Trigonal ZrTiMo from first principles

This crystal was derived from ZrNbMo (P3m1) by replacing Nb by Ti.

Structure relaxed by r2SCAN in our DFT code. Relaxed separately: the hybrid HSE06 (our DFT code).

Computing times, on virtual CPUs of a shared AMD EPYC server
Method | k-points | One run
r2SCAN (our DFT code) | 9×9×12 | 32 s on 1 CPU
r2SCAN+rVV10 (VASP) | 9×9×12 | not given
HSE06 (our DFT code) | 7×7×10 | 49 s on 2 CPUs
One run is the wall time to compute the 3-atom cell from scratch, at fixed geometry with those k-points, plus any analysis of its bands, orbitals and charges, which differs between methods.

The plasma energy is the unscreened one, from the bands' slopes on the Fermi surface, which was sampled on a fine grid of its own, and not on the k-mesh. It is not the plasmon's energy, which is shifted by transitions between bands. Among metals that have been measured, Drude fits to optical data mostly come within 10% of such values for simple and noble metals. They are up to about 40% lower for transition metals and their compounds, and lower still for strongly correlated ones. The mean over directions is a root mean square, and can be far from the value in any one direction: here the values in the basal plane and along c differ by a factor of up to 2.1. The resistivity is only the part that phonons cause in a perfect, ordered crystal, by the Boltzmann equation with harmonic phonons and no thermal expansion. In tests, half of 74 compounds measured 1.1 to 2 times r2SCAN's value, or 1.2 to 2.1 times PBEsol's, in part from their defects. A quarter measured more, carbides often several times as much, and a few about a third less than was computed. With a mean free path under about 3 nm a real metal's resistivity begins to saturate. That is left out, and may be why PBEsol puts titanium's and vanadium's about 25% high. Vanadium's is 60% high in r2SCAN, which makes its coupling too strong. The mean over directions is the inverse of the mean conductivity, and is near a polycrystal's value. HSE06 tends to make a metal's bands too wide and its moments too large, so a GGA is often nearer to measurement.

The crystal is trigonal (P3m1). Its primitive cell in POSCAR format:
ZrTiMo
1.0
4.5743 0 0
-2.2872 3.9615 0
0 0 2.9937
Zr Ti Mo
1 1 1
Direct
0 0 0.9757
0.3333 0.6667 0.4098
0.6667 0.3333 0.6634

At 0 K, r2SCAN finds no imaginary vibration in a supercell of 108 atoms.

Property | Method and value
Formation energy (eV/atom) | r2SCAN gives 0.015, HSE06 gives 0.057
Volume per atom (Å³) | r2SCAN gives 18.08, HSE06 gives 17.98
Resistivity from phonons at 300 K (mean over directions), in μΩ cm | r2SCAN gives 57.5
Drude plasma energy (mean over directions), in eV | r2SCAN gives 4.02

It has no band gap in r2SCAN, and the states at the Fermi level are mainly Ti d, Zr d and Mo d. It has none in HSE06 either.